Relaxed structures: Y2Ni3PCl

A uniaxial stress strained Y2Ni3PCl along [0001]. Positive strain is tensile. Indices refer to the conventional cell of the ordered crystal (R3m). The atoms and the rest of the lattice relaxed, so that the only stress is the imposed one.

Y2Ni3PCl (R3m), -2% uniaxial strain along [0001], relaxed in PBE (GPAW):
{"group": "R3m", "cell": {"a": 5.371, "c": 14.74}, "sites": [["Cl", "3a", 0, 0, 0.7174], ["Ni", "9b", 0.0019, 0.501, 0.5075], ["P", "3a", 0, 0, 0.2797], ["Y", "3a", 0, 0, 0.0001], ["Y", "3a", 0, 0, 0.4802]]}

Y2Ni3PCl (R3m), -1% uniaxial strain along [0001], relaxed in PBE (GPAW):
{"group": "R3m", "cell": {"a": 5.35, "c": 14.89}, "sites": [["Cl", "3a", 0, 0, 0.2812], ["Ni", "9b", 0.1672, 0.3344, 0.8253], ["P", "3a", 0, 0, 0.72], ["Y", "3a", 0, 0, 0.0004], ["Y", "3a", 0, 0, 0.5225]]}

Y2Ni3PCl (R3m), +1% uniaxial strain along [0001], relaxed in PBE (GPAW):
{"group": "R3m", "cell": {"a": 5.309, "c": 15.191}, "sites": [["Cl", "3a", 0, 0, 0.2789], ["Ni", "9b", 0.0004, 0.5002, 0.4909], ["P", "3a", 0, 0, 0.7197], ["Y", "3a", 0, 0, 0.0013], ["Y", "3a", 0, 0, 0.5273]]}

Y2Ni3PCl (R3m), +2% uniaxial strain along [0001], relaxed in PBE (GPAW):
{"group": "R3m", "cell": {"a": 5.289, "c": 15.342}, "sites": [["Cl", "3a", 0, 0, 0.2778], ["Ni", "9b", 0.0009, 0.5004, 0.4904], ["P", "3a", 0, 0, 0.7196], ["Y", "3a", 0, 0, 0.0019], ["Y", "3a", 0, 0, 0.5296]]}

Y2Ni3PCl (R3m), +2% uniaxial strain along [0001], other dimensions held, relaxed in PBE (GPAW):
{"group": "R3m", "cell": {"a": 5.329, "c": 15.342}, "sites": [["Cl", "3a", 0, 0, 0.2773], ["Ni", "9b", 0.001, 0.5005, 0.4905], ["P", "3a", 0, 0, 0.7203], ["Y", "3a", 0, 0, 0.0021], ["Y", "3a", 0, 0, 0.5288]]}
